Cs3YbF6 (Fm-3m)

Cs3YbF6 was derived from Cs3CeF6 (Fm-3m) by replacing Ce by Co, then replacing Co by Yb.

How was it computed?
Our DFT code relaxed the cell in PBE, with our DFT code's soft PAW datasets, plane waves to 420 eV, Gaussian smearing of 0.1 eV. That geometry also served for AM05 (VASP). A copy was also relaxed with the machine-learned potential SevenNet-0 and r2SCAN+rVV10 (our DFT code).

Computing times, on virtual CPUs of a shared Intel Xeon (Granite Rapids) server
Method | k-points | One run
PBE (our DFT code) | 6×6×6 | 55 s on 1 CPU
AM05 (VASP) | 6×6×6 | not given
r2SCAN+rVV10 (our DFT code) | 6×6×6 | 71 s on 1 CPU
SevenNet-0 | n/a | under 1 s on 1 CPU
One run is the wall time to compute the 10-atom cell from scratch, at fixed geometry with those k-points, plus any analysis of its bands, orbitals and charges, which differs between methods.

A machine-learned potential finds that this structure, once disturbed, distorts and gains at least 27 meV per atom. The density of states is a broadened average over interpolated bands, and can be 20% or more from the value at the Fermi level itself. The orbitals' densities at the program's own Fermi level add up to more than the PBE density of states. Two such values in three are over 10% too low, and some by half. AM05: The 4f electrons are frozen in the core as in Yb3+, so there are no 4f levels or moments.

What does the calculation predict?
Property | PBE | SevenNet-0 | r2SCAN+rVV10 | AM05
Band gap (eV) | 0.00 | n/a | 0.00 | 5.99
Formation energy (eV/atom) | −3.070 | n/a | −3.372 | n/a
Volume per atom (Å³) | 25.14 | 24.38 | 23.38 | n/a
Density of states at E_F (states/eV per atom) | 1.26 | n/a | 1.14 | n/a
Highest phonon at Γ (cm⁻¹) | 455 | 375 | n/a | n/a

It has no band gap in PBE, and the states at the Fermi level are mainly Yb f. In VASP, PBE gives a band gap of 5.92 eV and a formation energy of −3.335 eV/atom.

What is known of its stability?
At 0 K, PBE finds it unstable against strain.

Where are the atoms?
data_Cs3YbF6
_symmetry_space_group_name_H-M 'Fm-3m'
_symmetry_Int_Tables_number 225
_cell_length_a 10.018
_cell_length_b 10.018
_cell_length_c 10.018
_cell_angle_alpha 90
_cell_angle_beta 90
_cell_angle_gamma 90
loop_
_atom_site_label
_atom_site_fract_x
_atom_site_fract_y
_atom_site_fract_z
F1 0 0 0.2161
Cs1 0 0 0.5
Cs2 0.25 0.25 0.25
Yb1 0 0 0